Relaxed structures: Mg2ZrO4

One point defect at a time was put into Mg2ZrO4: O vacancy (next to 2 Mg and 2 Zr); Mg vacancy; Zr vacancy. The perfect cell has 42 atoms. Its lattice was held, and the atoms relaxed.

A neutral O vacancy (next to 2 Mg and 2 Zr) in Mg2ZrO4 (C2/m), 42-atom cell, relaxed in HSE06:
41
Lattice="4.0407 -4.9889 4.9329 -4.0407 -4.9889 -4.9329 6.9217 4.9889 -4.9356" pbc="T T T"
Mg 0.582 -1.652 -7.539
Mg 3.754 -1.639 -7.302
O 0.138 -3.299 -6.542
O 2.339 -1.648 -5.94
Zr 1.465 -3.263 -4.952
Zr 6.911 -1.651 -4.94
Zr 1.447 0 -4.92
Zr 6.911 1.651 -4.94
O 6.031 -3.33 -3.938
O 0.569 -1.641 -3.931
O 6.046 0 -3.889
O 6.031 3.33 -3.938
O -2.739 -4.989 -3.364
O 2.719 -3.343 -3.326
O 8.213 -1.675 -3.311
O 2.75 0 -3.307
O 8.213 1.675 -3.311
Mg -0.794 -4.989 -2.744
Mg 4.623 -3.337 -2.606
Mg -0.857 -1.681 -2.577
Mg 4.622 0 -2.546
Mg 7.795 -3.35 -2.369
Mg 7.745 0 -2.355
Mg 2.309 -4.989 -2.294
Mg 2.287 -1.667 -2.334
O -1.295 -6.611 -1.614
O 4.194 -4.989 -1.612
O -1.295 -3.367 -1.614
O 4.179 -1.69 -1.61
O 9.633 0 -1.617
O 0.851 -8.309 -1.022
O 6.38 -3.341 -1.007
O 0.851 -1.669 -1.022
O 0.936 -4.989 -0.925
O 6.301 0 -0.945
Zr 5.506 -1.726 -0.019
Zr 10.942 0 -0.016
O 4.61 -3.348 1.002
O 6.759 -1.645 1.606
Mg 3.184 -3.308 2.356
Mg 6.327 -3.322 2.599

A neutral O vacancy (next to 2 Mg and 2 Zr) in Mg2ZrO4 (C2/m), 42-atom cell, relaxed in PBEsol:
41
Lattice="4.0513 -4.9841 4.932 -4.0513 -4.9841 -4.932 6.9393 4.9841 -4.9342" pbc="T T T"
Mg 0.589 -1.649 -7.525
Mg 3.758 -1.634 -7.319
O 0.122 -3.295 -6.521
O 5.622 -1.618 -6.535
O 5.622 1.618 -6.535
O 2.338 -1.644 -5.95
Zr 1.479 -3.252 -4.955
Zr 6.923 -1.648 -4.938
Zr 1.451 0 -4.916
Zr 6.923 1.648 -4.938
O 6.06 -3.329 -3.921
O 0.584 -1.638 -3.919
O 6.067 0 -3.875
O 6.06 3.329 -3.921
O -2.72 -4.984 -3.391
O 2.742 -3.342 -3.338
O 8.249 -1.672 -3.328
O 2.772 0 -3.316
O 8.249 1.672 -3.328
Mg -0.777 -4.984 -2.742
Mg 4.641 -3.335 -2.593
Mg -0.856 -1.682 -2.569
Mg 4.637 0 -2.531
Mg 7.81 -3.35 -2.387
Mg 7.759 0 -2.363
Mg 2.307 -4.984 -2.299
Mg 2.285 -1.666 -2.339
O 4.188 -4.984 -1.591
O 4.174 -1.689 -1.589
O 9.641 0 -1.604
O 0.838 -8.299 -1.031
O 6.389 -3.34 -1.018
O 0.838 -1.67 -1.031
O 0.923 -4.984 -0.934
O 6.305 0 -0.947
Zr 5.53 -1.732 -0.023
Zr 10.97 0 -0.019
O 4.635 -3.346 1.013
O 6.794 -1.642 1.594
Mg 3.196 -3.302 2.363
Mg 6.336 -3.318 2.593

A neutral O vacancy (next to 2 Mg and 2 Zr) in Mg2ZrO4 (C2/m), 42-atom cell, relaxed in r2SCAN:
41
Lattice="4.0405 -5.0006 4.9485 -4.0405 -5.0006 -4.9485 6.9107 5.0006 -4.9425" pbc="T T T"
Mg 0.58 -1.656 -7.542
Mg 3.741 -1.644 -7.332
O 0.123 -3.307 -6.554
O 2.329 -1.651 -5.967
Zr 1.461 -3.273 -4.962
Zr 6.896 -1.655 -4.946
Zr 1.446 0 -4.932
Zr 6.896 1.655 -4.946
O 6.027 -3.338 -3.929
O 0.572 -1.644 -3.926
O 6.038 0 -3.883
O 6.027 3.338 -3.929
O -2.727 -5.001 -3.38
O 2.723 -3.354 -3.334
O 8.212 -1.676 -3.32
O 2.756 0 -3.317
O 8.212 1.676 -3.32
Mg -0.789 -5.001 -2.734
Mg 4.62 -3.345 -2.593
Mg -0.857 -1.683 -2.575
Mg 4.617 0 -2.537
Mg 7.781 -3.357 -2.383
Mg 7.733 0 -2.364
Mg 2.306 -5.001 -2.304
Mg 2.279 -1.671 -2.35
O -1.306 -6.628 -1.618
O 4.179 -5.001 -1.604
O -1.306 -3.373 -1.618
O 4.163 -1.694 -1.606
O 9.612 0 -1.609
O 0.846 -8.328 -1.033
O 6.369 -3.349 -1.018
O 0.846 -1.673 -1.033
O 6.292 0 -0.952
O 0.922 -5.001 -0.948
Zr 5.501 -1.727 -0.013
Zr 10.933 0 -0.008
O 4.613 -3.356 1.022
O 6.764 -1.646 1.614
Mg 3.184 -3.318 2.373
Mg 6.32 -3.33 2.599

A neutral Mg vacancy in Mg2ZrO4 (C2/m), 42-atom cell, spin-polarized, relaxed in HSE06:
41
Lattice="4.0407 -4.9889 4.9329 -4.0407 -4.9889 -4.9329 6.9217 4.9889 -4.9356" pbc="T T T"
O 3.732 0 -8.128
Mg 0.563 -1.668 -7.524
Mg 3.84 -1.604 -7.026
Mg 3.84 1.604 -7.026
O 5.55 -1.873 -6.15
O 5.55 1.873 -6.15
O 2.186 -1.652 -6.032
Zr 1.355 -3.374 -4.955
O 5.93 -3.29 -4.109
O 5.93 3.29 -4.109
O 0.623 -4.989 -3.952
O 0.536 -1.664 -3.911
O 6.221 0 -3.899
O 2.787 0 -3.491
O 2.763 -3.308 -3.431
O 8.216 -1.782 -3.212
O 8.216 1.782 -3.212
Mg 4.674 0 -2.669
Mg 4.604 -3.321 -2.591
Mg 2.236 -4.989 -2.5
Mg -0.849 -1.714 -2.538
Mg 2.31 -1.643 -2.491
Mg 7.788 0 -2.32
O 4.096 -4.989 -1.664
O 4.145 -1.632 -1.678
O 4.145 1.632 -1.678
O 6.227 -3.337 -1.1
O 6.327 0 -1.054
O 0.999 -8.327 -1.015
O 0.999 -1.651 -1.015
O 1.121 -4.989 -0.888
Zr 5.383 -4.989 -0.058
Zr 0.145 0 -0.127
Zr 0.194 -6.587 -0.009
Zr 0.194 -3.391 -0.009
Zr 5.395 -1.615 -0.022
O 4.577 -3.325 1.022
O 6.803 -1.681 1.502
Mg 3.191 -3.275 2.395
Mg 6.35 -3.346 2.442
O 2.786 -4.989 3.294

A neutral Mg vacancy in Mg2ZrO4 (C2/m), 42-atom cell, spin-polarized, relaxed in PBEsol:
41
Lattice="4.0513 -4.9841 4.932 -4.0513 -4.9841 -4.932 6.9393 4.9841 -4.9342" pbc="T T T"
O 3.882 0 -8.134
Mg 0.581 -1.665 -7.557
Mg 3.816 -1.62 -7.057
O 5.538 -1.831 -6.147
O 5.538 1.831 -6.147
O 2.183 -1.651 -6.031
Zr 1.337 -3.371 -4.956
O 6.025 -3.301 -4.055
O 6.025 3.301 -4.055
O 0.604 -4.984 -3.942
O 0.535 -1.66 -3.911
O 6.245 0 -3.879
O 2.776 -3.309 -3.459
O 2.798 0 -3.509
O 8.275 -1.76 -3.214
O 8.275 1.76 -3.214
Mg 4.681 0 -2.671
Mg 4.633 -3.319 -2.625
Mg 2.234 -4.984 -2.504
Mg -0.824 -1.711 -2.503
Mg 2.304 -1.645 -2.501
Mg 7.804 0 -2.31
Mg 7.868 -3.364 -2.125
O 4.1 -4.984 -1.671
O 4.141 -1.638 -1.681
O 4.141 1.638 -1.681
O 6.234 -3.333 -1.099
O 6.32 0 -1.057
O 0.966 -8.311 -1.043
O 0.966 -1.657 -1.043
O 1.095 -4.984 -0.898
Zr 5.381 -4.984 -0.059
Zr 0.107 0 -0.087
Zr 0.193 -6.598 0.018
Zr 0.193 -3.37 0.018
Zr 5.388 -1.613 -0.024
O 4.586 -3.324 1.021
O 6.827 -1.675 1.473
Mg 3.227 -3.273 2.429
Mg 6.356 -3.339 2.431
O 2.767 -4.984 3.333

A neutral Mg vacancy in Mg2ZrO4 (C2/m), 42-atom cell, spin-polarized, relaxed in r2SCAN:
41
Lattice="4.0405 -5.0006 4.9485 -4.0405 -5.0006 -4.9485 6.9107 5.0006 -4.9425" pbc="T T T"
O 3.796 0 -8.141
Mg 0.564 -1.673 -7.562
Mg 3.816 -1.614 -7.055
Mg 3.816 1.614 -7.055
O 5.527 -1.855 -6.156
O 5.527 1.855 -6.156
O 2.172 -1.658 -6.055
Zr 1.33 -3.381 -4.968
O 5.954 -3.299 -4.093
O 5.954 3.299 -4.093
O 0.598 -5.001 -3.951
O 0.524 -1.664 -3.917
O 6.222 0 -3.886
O 2.756 -3.317 -3.45
O 2.785 0 -3.511
O 8.228 -1.779 -3.204
O 8.228 1.779 -3.204
Mg 4.663 0 -2.673
Mg 4.604 -3.328 -2.614
Mg 2.227 -5.001 -2.514
Mg -0.832 -1.714 -2.516
Mg 2.299 -1.647 -2.511
Mg 7.777 0 -2.311
O 4.087 -5.001 -1.682
O 4.128 -1.639 -1.688
O 4.128 1.639 -1.688
O 6.212 -3.343 -1.106
O 6.306 0 -1.055
O 0.983 -8.343 -1.039
O 0.983 -1.658 -1.039
O 1.12 -5.001 -0.894
Zr 5.366 -5.001 -0.062
Zr 0.129 0 -0.102
Zr 0.207 -6.611 0.012
Zr 0.207 -3.39 0.012
Zr 5.371 -1.62 -0.02
O 4.565 -3.336 1.031
O 6.797 -1.684 1.498
Mg 6.34 -3.354 2.438
Mg 3.208 -3.287 2.433
O 2.772 -5.001 3.324

A neutral Zr vacancy in Mg2ZrO4 (C2/m), 42-atom cell, spin-polarized, relaxed in HSE06:
{"group": "C2/m", "cell": {"a": 12.753, "b": 9.978, "c": 10.28, "beta": 124.4}, "sites": [["Mg", "4i", 0.1348, 0.5, 0.88], ["Mg", "4i", 0.1455, 0.5, 0.3857], ["Mg", "8j", 0.1401, 0.172, 0.8846], ["Mg", "8j", 0.1474, 0.1655, 0.3898], ["O", "4i", 0.0485, 0.5, 0.1566], ["O", "4i", 0.051, 0.5, 0.6537], ["O", "4i", 0.1639, 0, 0.5036], ["O", "4i", 0.1705, 0, 0.9948], ["O", "8j", 0.045, 0.189, 0.1617], ["O", "8j", 0.0506, 0.167, 0.6538], ["O", "8j", 0.1635, 0.3337, 0.5025], ["O", "8j", 0.1685, 0.3381, 0.0082], ["Zr", "2c", 0, 0, 0.5], ["Zr", "4g", 0, 0.3352, 0], ["Zr", "4h", 0, 0.3331, 0.5]]}

A neutral Zr vacancy in Mg2ZrO4 (C2/m), 42-atom cell, spin-polarized, relaxed in PBEsol:
{"group": "C2/m", "cell": {"a": 12.765, "b": 9.968, "c": 10.28, "beta": 124.28}, "sites": [["Mg", "4i", 0.1338, 0.5, 0.8794], ["Mg", "4i", 0.145, 0.5, 0.3854], ["Mg", "8j", 0.1378, 0.1699, 0.8825], ["Mg", "8j", 0.1465, 0.1668, 0.3885], ["O", "4i", 0.0476, 0.5, 0.1556], ["O", "4i", 0.0488, 0.5, 0.653], ["O", "4i", 0.1638, 0, 0.5035], ["O", "4i", 0.1767, 0, 0.9947], ["O", "8j", 0.042, 0.1932, 0.1641], ["O", "8j", 0.0521, 0.1671, 0.6529], ["O", "8j", 0.1646, 0.3338, 0.5057], ["O", "8j", 0.17, 0.337, 0.0107], ["Zr", "2c", 0, 0, 0.5], ["Zr", "4g", 0, 0.3328, 0], ["Zr", "4h", 0, 0.3331, 0.5]]}

A neutral Zr vacancy in Mg2ZrO4 (C2/m), 42-atom cell, spin-polarized, relaxed in r2SCAN:
{"group": "C2/m", "cell": {"a": 12.777, "b": 10.001, "c": 10.299, "beta": 124.59}, "sites": [["Mg", "4i", 0.135, 0.5, 0.8804], ["Mg", "4i", 0.145, 0.5, 0.3859], ["Mg", "8j", 0.1394, 0.1708, 0.8851], ["Mg", "8j", 0.1471, 0.1658, 0.3899], ["O", "4i", 0.0481, 0.5, 0.1567], ["O", "4i", 0.0503, 0.5, 0.6541], ["O", "4i", 0.1643, 0, 0.5041], ["O", "4i", 0.172, 0, 0.996], ["O", "8j", 0.0435, 0.1897, 0.1631], ["O", "8j", 0.0511, 0.167, 0.6543], ["O", "8j", 0.1641, 0.3337, 0.5036], ["O", "8j", 0.1694, 0.3379, 0.0093], ["Zr", "2c", 0, 0, 0.5], ["Zr", "4g", 0, 0.3343, 0], ["Zr", "4h", 0, 0.3333, 0.5]]}
